Crystal record: CaRu2PAs (I4mm)

CaRu2PAs was modelled from CaFe2PAs (I4mm; itself made from CaFe2As2 by substitution) by replacing Fe by Ru.

PBEsol: plane-wave DFT (VASP), gave the structure
MACE-MPA-0: machine-learned potential, relaxed for itself

Computing times, on virtual CPUs of a shared server
Method | k-points | One run
PBEsol (VASP) | 11×11×11 | 96 s on 1 CPU
TPSS (VASP) | 11×11×11 | 4.8 min on 2 CPUs
MACE-MPA-0 | n/a | under 1 s on 1 CPU
One run is the wall time to compute the 5-atom cell from scratch, at fixed geometry with those k-points, plus any analysis of its bands, orbitals and charges, which differs between methods.

The density of states is a broadened average over interpolated bands, and can be 20% or more from the value at the Fermi level itself. The formation energy's elemental references include orthorhombic P.

data_CaRu2PAs
_symmetry_space_group_name_H-M 'I4mm'
_symmetry_Int_Tables_number 107
_cell_length_a 4.091
_cell_length_b 4.091
_cell_length_c 9.973
_cell_angle_alpha 90
_cell_angle_beta 90
_cell_angle_gamma 90
loop_
_atom_site_label
_atom_site_fract_x
_atom_site_fract_y
_atom_site_fract_z
P1 0 0 0.8624
Ca1 0 0 0.4993
Ru1 0 0.5 0.2562
As1 0 0 0.1258

At 0 K, MACE-MPA-0 finds no imaginary vibration in a supercell of 40 atoms.

Property | PBEsol | MACE-MPA-0
Formation energy (eV/atom) | −0.818 | −0.799
Volume per atom (Å³) | 16.69 | 17.34
Bulk modulus (GPa) | n/a | 95
Density of states at E_F (states/eV per atom) | 0.29 | n/a

It has no band gap in PBEsol, and the states at the Fermi level are mainly Ru d.